Relaxed structures: HfTa2TiO8

One point defect at a time was put into HfTa2TiO8: O vacancy (site 7 of 8); Ta vacancy (site 1 of 2). The perfect cell has 36 atoms. Its lattice was held, and the atoms relaxed.

HfTa2TiO8 (Cm), relaxed in r2SCAN+D3(BJ):
{"group": "Cm", "cell": {"a": 10.628, "b": 3.87, "c": 8.03, "beta": 114.48}, "sites": [["Hf", "2a", 0.2432, 0.5, 0.6266], ["O", "2a", 0.0131, 0.5, 0.506], ["O", "2a", 0.0477, 0.5, 0.0175], ["O", "2a", 0.1891, 0, 0.609], ["O", "2a", 0.2241, 0, 0.1056], ["O", "2a", 0.2658, 0.5, 0.3868], ["O", "2a", 0.3067, 0.5, 0.9041], ["O", "2a", 0.4589, 0.5, 0.7309], ["O", "2a", 0.4908, 0.5, 0.2376], ["Ta", "2a", 0.0119, 0, 0.0077], ["Ta", "2a", 0.4712, 0.5, 0.4781], ["Ti", "2a", 0.2774, 0.5, 0.14]]}

A neutral O vacancy (site 7 of 8) in HfTa2TiO8 (Cm), 36-atom cell, relaxed in r2SCAN:
35
Lattice="5.3407 -5.8101 -0.139 5.3407 5.8101 -0.139 -3.1353 0 7.4063" pbc="T T T"
O 7.124 -1.891 0.521
O 7.124 1.891 0.521
O 1.746 0 0.616
O 4.942 -1.969 1.838
O 4.942 1.969 1.838
O -0.378 0 2.003
Hf 6.896 -1.957 2.553
Hf 6.896 1.957 2.553
Hf 1.583 0 2.692
O 2.107 -1.93 2.789
O 7.394 0 2.783
O 2.107 1.93 2.789
O 3.657 0 3.529
O 3.61 -3.889 3.563
O 3.61 3.889 3.563
Ta 4.018 -1.941 3.72
Ta 4.018 1.941 3.72
Ta -1.376 0 3.848
O 5.916 -1.999 4.33
O 5.916 1.999 4.33
O 0.517 0 4.46
O 3.041 -1.941 5.494
O 3.041 1.941 5.494
Ti 5.015 -1.964 6.145
Ti 5.015 1.964 6.145
O 5.523 0 6.31
Ti -0.311 0 6.373
O 0.166 -1.922 6.575
O 0.166 1.922 6.575
O 1.768 -3.886 7.12
Ta 7.363 0 7.117
O 1.768 3.886 7.12
Ta 2.132 -1.934 7.202
O 1.8 0 7.151
Ta 2.132 1.934 7.202

A neutral O vacancy (site 7 of 8) in HfTa2TiO8 (Cm), 36-atom cell, relaxed in PBEsol:
35
Lattice="5.2839 -5.8065 -0.1316 5.2839 5.8065 -0.1316 -3.0913 0 7.4224" pbc="T T T"
O 7.109 -1.877 0.557
O 1.731 0 0.584
O 7.109 1.877 0.557
O 4.869 -1.955 1.837
O 4.869 1.955 1.837
O -0.416 0 1.995
Hf 6.794 -1.96 2.584
Hf 6.794 1.96 2.584
Hf 1.545 0 2.686
O 2.06 -1.924 2.793
O 7.289 0 2.847
O 2.06 1.924 2.793
O 3.598 0 3.526
O 3.568 -3.879 3.558
O 3.568 3.879 3.558
Ta 3.972 -1.941 3.718
Ta 3.972 1.941 3.718
Ta -1.382 0 3.851
O 5.859 -2.003 4.384
O 5.859 2.003 4.384
O 0.487 0 4.474
O 3.035 -1.945 5.489
O 3.035 1.945 5.489
Ti 4.968 -1.989 6.181
Ti 4.968 1.989 6.181
O 5.47 0 6.333
Ti -0.226 0 6.43
O 0.188 -1.92 6.6
O 0.188 1.92 6.6
O 1.774 -3.877 7.147
O 1.816 0 7.138
O 1.774 3.877 7.147
Ta 2.175 -1.94 7.228
Ta 7.269 0 7.161
Ta 2.175 1.94 7.228

A neutral O vacancy (site 7 of 8) in HfTa2TiO8 (Cm), 36-atom cell, relaxed in r2SCAN+D3(BJ):
35
Lattice="5.3122 -5.8043 -0.1451 5.3122 5.8043 -0.1451 -3.1272 0 7.3963" pbc="T T T"
O 7.096 -1.882 0.513
O 7.096 1.882 0.513
O 1.745 0 0.619
O 4.905 -1.97 1.825
O 4.905 1.97 1.825
O -0.387 0 1.997
Hf 6.854 -1.956 2.541
Hf 6.854 1.956 2.541
Hf 1.568 0 2.688
O 2.088 -1.928 2.776
O 7.34 0 2.778
O 2.088 1.928 2.776
O 3.641 0 3.514
O 3.59 -3.885 3.553
O 3.59 3.885 3.553
Ta 3.992 -1.939 3.706
Ta 3.992 1.939 3.706
Ta -1.374 0 3.845
O 5.888 -2.003 4.323
O 5.888 2.003 4.323
O 0.52 0 4.461
O 3.013 -1.938 5.474
O 3.013 1.938 5.474
Ti 4.982 -1.962 6.129
Ti 4.982 1.962 6.129
O 5.481 0 6.284
Ti -0.322 0 6.36
O 0.148 -1.921 6.564
O 0.148 1.921 6.564
O 1.754 -3.882 7.103
O 1.784 0 7.137
Ta 7.318 0 7.092
O 1.754 3.882 7.103
Ta 2.113 -1.931 7.184
Ta 2.113 1.931 7.184

A neutral Ta vacancy (site 1 of 2) in HfTa2TiO8 (Cm), 36-atom cell, relaxed in r2SCAN:
35
Lattice="5.3407 -5.8101 -0.139 5.3407 5.8101 -0.139 -3.1353 0 7.4063" pbc="T T T"
O 7.174 -1.961 0.548
O 7.174 1.961 0.548
O 2.319 0 0.773
O 4.879 -1.914 1.824
O 4.879 1.914 1.824
O -0.497 0 2.033
Hf 1.395 0 2.49
Hf 6.812 -1.928 2.557
Hf 6.812 1.928 2.557
O 7.297 0 2.788
O 1.958 -1.93 2.897
O 1.958 1.93 2.897
O 3.507 -3.866 3.41
O 3.507 3.866 3.41
O 3.529 0 3.5
Ta 3.848 -1.918 3.639
Ta 3.848 1.918 3.639
Ta -1.385 0 3.737
O 5.65 -1.925 4.335
O 5.65 1.925 4.335
O 0.413 0 4.418
O 3.277 -2.015 5.513
O 3.277 2.015 5.513
O -1.823 0 5.619
O 5.187 0 6.337
Ti 5.335 -1.802 6.411
Ti 5.335 1.802 6.411
O 0.298 -1.899 6.505
Ti -0.247 0 6.501
O 0.298 1.899 6.505
O 1.696 -3.831 7.147
O 1.908 0 7.077
O 1.696 3.831 7.147
Ta 2.151 -1.962 7.153
Ta 2.151 1.962 7.153

A neutral Ta vacancy (site 1 of 2) in HfTa2TiO8 (Cm), 36-atom cell, relaxed in PBEsol:
35
Lattice="5.2839 -5.8065 -0.1316 5.2839 5.8065 -0.1316 -3.0913 0 7.4224" pbc="T T T"
O 7.114 -1.949 0.552
O 7.114 1.949 0.552
O 2.297 0 0.771
O 4.819 -1.913 1.834
O 4.819 1.913 1.834
O -0.492 0 2.043
Hf 1.396 0 2.499
Hf 6.748 -1.926 2.559
Hf 6.748 1.926 2.559
O 7.221 0 2.797
O 1.944 -1.931 2.894
O 1.944 1.931 2.894
O 3.479 -3.865 3.441
O 3.479 3.865 3.441
O 3.5 0 3.526
Ta 3.812 -1.918 3.673
Ta 3.812 1.918 3.673
Ta -1.364 0 3.758
O 5.618 -1.926 4.353
O 0.434 0 4.438
O 5.618 1.926 4.353
O 3.241 -2.013 5.54
O 3.241 2.013 5.54
O -1.814 0 5.638
O 5.144 0 6.328
Ti 5.286 -1.8 6.424
Ti 5.286 1.8 6.424
O 0.289 -1.904 6.514
Ti -0.238 0 6.511
O 0.289 1.904 6.514
O 1.892 0 7.105
O 1.687 -3.836 7.178
Ta 2.128 -1.96 7.193
Ta 2.128 1.96 7.193
O 1.687 3.836 7.178

A neutral Ta vacancy (site 1 of 2) in HfTa2TiO8 (Cm), 36-atom cell, relaxed in r2SCAN+D3(BJ):
35
Lattice="5.3122 -5.8043 -0.1451 5.3122 5.8043 -0.1451 -3.1272 0 7.3963" pbc="T T T"
O 7.143 -1.957 0.541
O 7.143 1.957 0.541
O 2.314 0 0.768
O 4.843 -1.909 1.812
O 4.843 1.909 1.812
O -0.511 0 2.022
Hf 6.772 -1.927 2.546
Hf 1.38 0 2.475
Hf 6.772 1.927 2.546
O 7.247 0 2.776
O 1.936 -1.927 2.887
O 1.936 1.927 2.887
O 3.489 -3.861 3.401
O 3.489 3.861 3.401
O 3.506 0 3.49
Ta 3.823 -1.914 3.629
Ta 3.823 1.914 3.629
Ta -1.385 0 3.732
O 5.623 -1.922 4.324
O 5.623 1.922 4.324
O 0.411 0 4.411
O 3.252 -2.014 5.499
O 3.252 2.014 5.499
O -1.832 0 5.612
O 5.15 0 6.312
Ti 5.303 -1.798 6.396
Ti 5.303 1.798 6.396
O 0.282 -1.903 6.489
Ti -0.253 0 6.486
O 0.282 1.903 6.489
O 1.69 -3.832 7.138
Ta 2.132 -1.961 7.138
O 1.89 0 7.057
Ta 2.132 1.961 7.138
O 1.69 3.832 7.138
